Relaxed structures: BaCa3Pd

The outermost plane of Ba on both faces of a (10-10) film of BaCa3Pd was replaced by Sr, La or Eu. The film has 20 atoms in its cell. They relaxed, at the in-plane lattice that an earlier step gave it.

A (10-10) film of BaCa3Pd, about 14 Å thick (on the ordered crystal's own axes), relaxed in PBEsol:
20
Lattice="8.1208 0 0 0 6.6363 0 0 0 24.7168" pbc="T T F"
Ba 0 4.977 6.325
Ca 4.06 4.977 6.786
Ca 2.033 1.659 7.634
Ca 6.088 1.659 7.634
Pd 4.06 0.194 8.907
Pd 4.06 3.124 8.907
Ca 2.115 4.977 9.914
Ca 6.006 4.977 9.914
Ba 0 1.659 11.106
Ca 4.06 1.659 11.32
Ca 0 4.977 13.397
Ba 4.06 4.977 13.611
Ca 1.946 1.659 14.803
Ca 6.175 1.659 14.803
Pd 0 3.512 15.81
Pd 0 6.442 15.81
Ca 2.027 4.977 17.083
Ca 6.094 4.977 17.083
Ca 0 1.659 17.931
Ba 4.06 1.659 18.392

A (10-10) film of BaCa3Pd, about 14 Å thick (on the ordered crystal's own axes), relaxed in r2SCAN:
20
Lattice="8.1208 0 0 0 6.6363 0 0 0 24.7168" pbc="T T F"
Ba 0 4.977 5.943
Ca 4.06 4.977 6.673
Ca 2.021 1.659 7.504
Ca 6.1 1.659 7.504
Pd 4.06 0.207 8.826
Pd 4.06 3.111 8.826
Ca 2.09 4.977 9.801
Ca 6.031 4.977 9.801
Ba 0 1.659 11.113
Ca 4.06 1.659 11.283
Ca 0 4.977 13.434
Ba 4.06 4.977 13.603
Ca 1.971 1.659 14.916
Ca 6.15 1.659 14.916
Pd 0 3.525 15.891
Pd 0 6.429 15.891
Ca 2.04 4.977 17.213
Ca 6.081 4.977 17.213
Ca 0 1.659 18.044
Ba 4.06 1.659 18.774

A (10-10) film of BaCa3Pd, about 14 Å thick (on the ordered crystal's own axes), with Sr for the outermost Ba, relaxed in PBEsol:
20
Lattice="8.1208 0 0 0 6.6363 0 0 0 25.0707" pbc="T T F"
Sr 0 4.977 6.728
Ca 4.06 4.977 6.958
Ca 2.027 1.659 7.813
Ca 6.094 1.659 7.813
Pd 4.06 0.194 9.076
Pd 4.06 3.124 9.076
Ca 2.121 4.977 10.099
Ca 6 4.977 10.099
Ba 0 1.659 11.297
Ca 4.06 1.659 11.489
Ca 0 4.977 13.581
Ba 4.06 4.977 13.773
Ca 1.939 1.659 14.971
Ca 6.181 1.659 14.971
Pd 0 3.512 15.995
Pd 0 6.442 15.995
Ca 2.033 4.977 17.258
Ca 6.088 4.977 17.258
Ca 0 1.659 18.113
Sr 4.06 1.659 18.342

A (10-10) film of BaCa3Pd, about 14 Å thick (on the ordered crystal's own axes), with Sr for the outermost Ba, relaxed in r2SCAN:
20
Lattice="8.1208 0 0 0 6.6363 0 0 0 25.0707" pbc="T T F"
Sr 0 4.977 6.446
Ca 4.06 4.977 6.839
Ca 2.012 1.659 7.699
Ca 6.109 1.659 7.699
Pd 4.06 0.201 8.993
Pd 4.06 3.118 8.993
Ca 2.094 4.977 9.991
Ca 6.027 4.977 9.991
Ba 0 1.659 11.311
Ca 4.06 1.659 11.445
Ca 0 4.977 13.626
Ba 4.06 4.977 13.759
Ca 1.967 1.659 15.08
Ca 6.154 1.659 15.08
Pd 0 3.519 16.077
Pd 0 6.436 16.077
Ca 2.049 4.977 17.372
Ca 6.072 4.977 17.372
Ca 0 1.659 18.232
Sr 4.06 1.659 18.625

A (10-10) film of BaCa3Pd, about 14 Å thick (on the ordered crystal's own axes), with La for the outermost Ba, relaxed in PBEsol:
20
Lattice="8.1208 0 0 0 6.6363 0 0 0 25.0707" pbc="T T F"
Ca 4.06 4.977 7.078
Ca 2.061 1.659 7.617
Ca 6.06 1.659 7.617
La 0 4.977 7.624
Pd 4.06 0.25 9.107
Pd 4.06 3.068 9.107
Ca 2.284 4.977 10.382
Ca 5.836 4.977 10.382
Ba 0 1.659 10.761
Ca 4.06 1.659 11.574
Ca 0 4.977 13.497
Ba 4.06 4.977 14.31
Ca 1.776 1.659 14.689
Ca 6.345 1.659 14.689
Pd 0 3.568 15.963
Pd 0 6.386 15.963
La 4.06 1.659 17.447
Ca 2 4.977 17.453
Ca 6.121 4.977 17.453
Ca 0 1.659 17.992

A (10-10) film of BaCa3Pd, about 14 Å thick (on the ordered crystal's own axes), with La for the outermost Ba, relaxed in r2SCAN:
20
Lattice="8.1208 0 0 0 6.6363 0 0 0 25.0707" pbc="T T F"
Ca 4.06 4.977 6.921
La 0 4.977 7.25
Ca 2.028 1.659 7.535
Ca 6.093 1.659 7.535
Pd 4.06 0.251 9.011
Pd 4.06 3.067 9.011
Ca 2.22 4.977 10.204
Ca 5.901 4.977 10.204
Ba 0 1.659 10.817
Ca 4.06 1.659 11.522
Ca 0 4.977 13.549
Ba 4.06 4.977 14.253
Ca 1.84 1.659 14.866
Ca 6.28 1.659 14.866
Pd 0 3.569 16.059
Pd 0 6.385 16.059
Ca 2.032 4.977 17.536
Ca 6.088 4.977 17.536
La 4.06 1.659 17.82
Ca 0 1.659 18.15

A (10-10) film of BaCa3Pd, about 14 Å thick (on the ordered crystal's own axes), with Eu for the outermost Ba, spin-polarized, relaxed in PBEsol:
20
Lattice="8.1208 0 0 0 6.6363 0 0 0 25.0707" pbc="T T F"
Ca 4.06 4.977 7
Eu 0 4.977 7.113
Ca 2.04 1.659 7.747
Ca 6.081 1.659 7.747
Pd 4.06 0.221 9.083
Pd 4.06 3.097 9.083
Ca 2.19 4.977 10.194
Ca 5.931 4.977 10.194
Ba 0 1.659 11.104
Ca 4.06 1.659 11.522
Ca 0 4.977 13.548
Ba 4.06 4.977 13.967
Ca 1.87 1.659 14.876
Ca 6.251 1.659 14.876
Pd 0 3.539 15.988
Pd 0 6.415 15.988
Ca 2.021 4.977 17.324
Ca 6.1 4.977 17.324
Eu 4.06 1.659 17.958
Ca 0 1.659 18.071

A (10-10) film of BaCa3Pd, about 14 Å thick (on the ordered crystal's own axes), with Eu for the outermost Ba, spin-polarized, relaxed in r2SCAN:
20
Lattice="8.1208 0 0 0 6.6363 0 0 0 25.0707" pbc="T T F"
Eu 0 4.977 6.732
Ca 4.06 4.977 6.887
Ca 2.009 1.659 7.66
Ca 6.111 1.659 7.66
Pd 4.06 0.219 9.013
Pd 4.06 3.099 9.013
Ca 2.122 4.977 10.049
Ca 5.999 4.977 10.049
Ba 0 1.659 11.232
Ca 4.06 1.659 11.477
Ca 0 4.977 13.594
Ba 4.06 4.977 13.839
Ca 1.938 1.659 15.022
Ca 6.183 1.659 15.022
Pd 0 3.537 16.058
Pd 0 6.418 16.058
Ca 2.051 4.977 17.411
Ca 6.07 4.977 17.411
Ca 0 1.659 18.184
Eu 4.06 1.659 18.339
